Relaxed structures: SnSiGe2

The amount of Sb in SnSiGe2 was varied, by putting it in place of one Ge atom (site 4 of 6) in cells of 24 and 12 atoms. In each cell the atoms and the lattice relaxed.

Sb substituting for Ge (site 4 of 6) in SnSiGe2 (Pm), 8.33% Sb, relaxed in r2SCAN:
24
Lattice="0 -8.3205 0 -7.2154 -4.1602 0.0115 0.0164 4.1602 -10.1879" pbc="T T T"
Si -4.63 -4.128 -9.472
Si -4.63 -0.032 -9.472
Ge -1.35 -2.08 -9.334
Ge -1.318 2.08 -9.335
Sn -5.963 -6.24 -8.806
Si -2.421 -4.167 -8.585
Sn -5.971 -2.08 -8.604
Si -2.421 0.007 -8.585
Ge -2.428 -4.132 -6.154
Ge -2.428 -0.028 -6.154
Sb -6.015 -6.24 -5.992
Ge -5.978 -2.08 -5.98
Sn -3.439 -6.24 -5.028
Sn -0.104 -4.286 -4.958
Sn -3.579 -2.08 -5.044
Sn -0.104 0.126 -4.958
Ge -3.619 -6.24 -2.391
Ge -3.619 -2.08 -2.394
Ge -7.185 -8.324 -2.28
Ge -7.185 -4.157 -2.28
Si -4.763 -8.319 -1.648
Ge -1.232 -6.24 -1.597
Si -4.763 -4.161 -1.648
Ge -1.228 -2.08 -1.606

Sb substituting for Ge (site 4 of 6) in SnSiGe2 (Pm), 8.33% Sb, relaxed in PBE:
24
Lattice="0 -8.4275 0 -7.3039 -4.2138 0.0141 0.02 4.2138 -10.3171" pbc="T T T"
Si -4.682 -4.182 -9.594
Si -4.682 -0.031 -9.594
Ge -1.368 -2.107 -9.452
Ge -1.335 2.107 -9.453
Sn -6.029 -6.321 -8.912
Si -2.456 -4.221 -8.696
Sn -6.036 -2.107 -8.719
Si -2.456 0.008 -8.696
Ge -2.462 -4.183 -6.235
Ge -2.462 -0.031 -6.235
Sb -6.085 -6.321 -6.066
Ge -6.047 -2.107 -6.061
Sn -3.479 -6.321 -5.086
Sn -3.625 -2.107 -5.099
Sn -0.103 -4.342 -5.026
Sn -0.103 0.128 -5.026
Ge -3.665 -6.321 -2.413
Ge -3.665 -2.107 -2.415
Ge -7.264 -8.432 -2.306
Ge -7.264 -4.21 -2.306
Si -4.817 -8.428 -1.658
Si -4.817 -4.213 -1.658
Ge -1.243 -6.321 -1.62
Ge -1.24 -2.107 -1.628

Sb substituting for Ge (site 4 of 6) in SnSiGe2 (Pm), 16.7% Sb, relaxed in r2SCAN:
12
Lattice="0 -4.1751 0 7.2982 0 -0.0068 -0.0098 0 10.2675" pbc="T T T"
Si 2.64 0 0.685
Ge 5.914 -2.088 0.855
Sn 1.247 -2.088 1.34
Si 4.833 0 1.593
Ge 4.81 0 4.034
Sb 1.218 -2.088 4.187
Sn 3.791 -2.088 5.222
Sn 7.091 0 5.352
Ge 3.635 -2.088 7.874
Ge 0.036 0 8.035
Si 2.484 0 8.595
Ge 6.037 -2.088 8.661

Sb substituting for Ge (site 4 of 6) in SnSiGe2 (Pm), 16.7% Sb, relaxed in PBE:
12
Lattice="0 -4.2256 0 7.4 0 -0.0142 -0.0203 0 10.3804" pbc="T T T"
Si 2.677 0 0.69
Ge 5.991 -2.113 0.856
Sn 1.266 -2.113 1.35
Si 4.888 0 1.601
Ge 4.864 0 4.071
Sb 1.234 -2.113 4.229
Sn 3.836 -2.113 5.282
Sn 7.186 0 5.394
Ge 3.676 -2.113 7.97
Ge 0.039 0 8.126
Ge 6.118 -2.113 8.742
Si 2.513 0 8.696
